Relaxed structures: LiBi

In LiBi, every Bi atom was replaced by Mg, As, Sb or Pb. Each began in the structure of LiBi, and the atoms and the lattice relaxed within its symmetry.

LiBi (P4/mmm), relaxed in LDA (GPAW):
{"group": "P4/mmm", "cell": {"a": 3.269, "c": 4.198}, "sites": [["Bi", "1a", 0, 0, 0], ["Li", "1d", 0.5, 0.5, 0.5]]}

LiMg (P4/mmm), relaxed in LDA (GPAW) (doubtful: the k-mesh, or the interpolation on it, may be too coarse):
{"group": "P4/mmm", "cell": {"a": 3.314, "c": 3.456}, "sites": [["Li", "1d", 0.5, 0.5, 0.5], ["Mg", "1a", 0, 0, 0]]}

LiAs (P4/mmm), relaxed in LDA (GPAW):
{"group": "P4/mmm", "cell": {"a": 2.783, "c": 3.962}, "sites": [["As", "1a", 0, 0, 0], ["Li", "1d", 0.5, 0.5, 0.5]]}

LiSb (P4/mmm), relaxed in PBEsol (VASP):
{"group": "P4/mmm", "cell": {"a": 3.133, "c": 4.302}, "sites": [["Li", "1d", 0.5, 0.5, 0.5], ["Sb", "1a", 0, 0, 0]]}

LiSb (P4/mmm), relaxed in LDA (GPAW):
{"group": "P4/mmm", "cell": {"a": 3.103, "c": 4.234}, "sites": [["Li", "1d", 0.5, 0.5, 0.5], ["Sb", "1a", 0, 0, 0]]}

LiPb (P4/mmm), relaxed in PBEsol (VASP) (doubtful: the k-mesh, or the interpolation on it, may be too coarse):
{"group": "P4/mmm", "cell": {"a": 3.475, "c": 3.582}, "sites": [["Li", "1d", 0.5, 0.5, 0.5], ["Pb", "1a", 0, 0, 0]]}

LiPb (P4/mmm), relaxed in LDA (GPAW) (doubtful: the k-mesh, or the interpolation on it, may be too coarse):
{"group": "P4/mmm", "cell": {"a": 3.429, "c": 3.531}, "sites": [["Li", "1d", 0.5, 0.5, 0.5], ["Pb", "1a", 0, 0, 0]]}

LiPb (P4/mmm), relaxed in r2SCAN (GPAW) (doubtful: the k-mesh, or the interpolation on it, may be too coarse):
{"group": "P4/mmm", "cell": {"a": 3.508, "c": 3.617}, "sites": [["Li", "1d", 0.5, 0.5, 0.5], ["Pb", "1a", 0, 0, 0]]}

LiMg (P4/mmm), held on the lattice of LiBi, relaxed in LDA (GPAW):
{"group": "P4/mmm", "cell": {"a": 3.269, "c": 4.198}, "sites": [["Li", "1d", 0.5, 0.5, 0.5], ["Mg", "1a", 0, 0, 0]]}
